Relaxed structures: MgZn5S6

In MgZn5S6, every S atom was replaced by Se or Te. Each began in the structure of MgZn5S6, and the atoms and the lattice relaxed within its symmetry.

MgZn5S6 (P3m1), relaxed in PBEsol (VASP):
{"group": "P3m1", "cell": {"a": 3.818, "c": 18.775}, "sites": [["Mg", "1b", "1/3", "2/3", 0.167], ["S", "1a", 0, 0, 0.1185], ["S", "1a", 0, 0, 0.6265], ["S", "1b", "1/3", "2/3", 0.2976], ["S", "1b", "1/3", "2/3", 0.9544], ["S", "1c", "2/3", "1/3", 0.4621], ["S", "1c", "2/3", "1/3", 0.7904], ["Zn", "1a", 0, 0, 0.5026], ["Zn", "1a", 0, 0, 0.995], ["Zn", "1b", "1/3", "2/3", 0.8307], ["Zn", "1c", "2/3", "1/3", 0.3386], ["Zn", "1c", "2/3", "1/3", 0.6668]]}

MgZn5Se6 (P3m1), relaxed in PBEsol (VASP):
{"group": "P3m1", "cell": {"a": 4.015, "c": 19.767}, "sites": [["Mg", "1b", "1/3", "2/3", 0.1672], ["Se", "1a", 0, 0, 0.1183], ["Se", "1a", 0, 0, 0.6265], ["Se", "1b", "1/3", "2/3", 0.2975], ["Se", "1b", "1/3", "2/3", 0.9543], ["Se", "1c", "2/3", "1/3", 0.462], ["Se", "1c", "2/3", "1/3", 0.7904], ["Zn", "1a", 0, 0, 0.5026], ["Zn", "1a", 0, 0, 0.9949], ["Zn", "1b", "1/3", "2/3", 0.8308], ["Zn", "1c", "2/3", "1/3", 0.3386], ["Zn", "1c", "2/3", "1/3", 0.6669]]}

MgZn5Se6 (P3m1), held on the lattice of MgZn5S6, relaxed in PBEsol (VASP):
{"group": "P3m1", "cell": {"a": 3.818, "c": 18.775}, "sites": [["Mg", "1b", "1/3", "2/3", 0.1683], ["Se", "1a", 0, 0, 0.1188], ["Se", "1a", 0, 0, 0.6263], ["Se", "1b", "1/3", "2/3", 0.2973], ["Se", "1b", "1/3", "2/3", 0.9546], ["Se", "1c", "2/3", "1/3", 0.4617], ["Se", "1c", "2/3", "1/3", 0.7905], ["Zn", "1a", 0, 0, 0.5022], ["Zn", "1a", 0, 0, 0.995], ["Zn", "1b", "1/3", "2/3", 0.8307], ["Zn", "1c", "2/3", "1/3", 0.338], ["Zn", "1c", "2/3", "1/3", 0.6667]]}
